Relaxed structures: WCoNi2

In WCoNi2, every Co atom was replaced by Ru, Rh or Ir. Each began in the structure of WCoNi2, and the atoms and the lattice relaxed within its symmetry.

WRuNi2 (I4/mmm), relaxed in PBEsol:
{"group": "I4/mmm", "cell": {"a": 3.631, "c": 7.503}, "sites": [["Ni", "4d", 0, 0.5, 0.25], ["Ru", "2b", 0, 0, 0.5], ["W", "2a", 0, 0, 0]]}

WRhNi2 (I4/mmm), relaxed in PBEsol:
{"group": "I4/mmm", "cell": {"a": 3.65, "c": 7.435}, "sites": [["Ni", "4d", 0, 0.5, 0.25], ["Rh", "2b", 0, 0, 0.5], ["W", "2a", 0, 0, 0]]}

WIrNi2 (I4/mmm), relaxed in PBEsol:
{"group": "I4/mmm", "cell": {"a": 3.676, "c": 7.445}, "sites": [["Ir", "2b", 0, 0, 0.5], ["Ni", "4d", 0, 0.5, 0.25], ["W", "2a", 0, 0, 0]]}

WIrNi2 (I4/mmm), held on the lattice of WCoNi2, spin-polarized, relaxed in r2SCAN:
{"group": "I4/mmm", "cell": {"a": 3.504, "c": 7.478}, "sites": [["Ir", "2b", 0, 0, 0.5], ["Ni", "4d", 0, 0.5, 0.25], ["W", "2a", 0, 0, 0]]}

WIrNi2 (I4/mmm), held on the lattice of WCoNi2, spin-polarized, relaxed in PBEsol:
{"group": "I4/mmm", "cell": {"a": 3.499, "c": 7.445}, "sites": [["Ir", "2b", 0, 0, 0.5], ["Ni", "4d", 0, 0.5, 0.25], ["W", "2a", 0, 0, 0]]}
